Relaxed structures: SnS2

In SnS2, every S atom was replaced by O, Se or Te. Each began in the structure of SnS2, and the atoms and the lattice relaxed within its symmetry.

SnO2 (P-3m1), relaxed in r2SCAN+D3(BJ) (VASP):
{"group": "P-3m1", "cell": {"a": 3.196, "c": 4.506}, "sites": [["O", "2d", "1/3", "2/3", 0.2198], ["Sn", "1a", 0, 0, 0]]}

SnO2 (P-3m1), relaxed in rev-vdW-DF2 (VASP):
{"group": "P-3m1", "cell": {"a": 3.224, "c": 4.536}, "sites": [["O", "2d", "1/3", "2/3", 0.222], ["Sn", "1a", 0, 0, 0]]}

SnTe2 (P-3m1), relaxed in r2SCAN+D3(BJ) (VASP):
{"group": "P-3m1", "cell": {"a": 4.279, "c": 5.804}, "sites": [["Sn", "1a", 0, 0, 0], ["Te", "2d", "1/3", "2/3", 0.2994]]}

SnTe2 (P-3m1), relaxed in LDA (CP2K):
{"group": "P-3m1", "cell": {"a": 4.282, "c": 5.642}, "sites": [["Sn", "1a", 0, 0, 0], ["Te", "2d", "1/3", "2/3", 0.3053]]}

SnSe2 (P-3m1), held on the lattice of SnS2, relaxed in r2SCAN+D3(BJ) (VASP):
{"group": "P-3m1", "cell": {"a": 3.658, "c": 5.942}, "sites": [["Se", "2d", "1/3", "2/3", 0.2707], ["Sn", "1a", 0, 0, 0]]}

SnSe2 (P-3m1), held on the lattice of SnS2, relaxed in rev-vdW-DF2 (VASP):
{"group": "P-3m1", "cell": {"a": 3.687, "c": 5.863}, "sites": [["Se", "2d", "1/3", "2/3", 0.2792], ["Sn", "1a", 0, 0, 0]]}
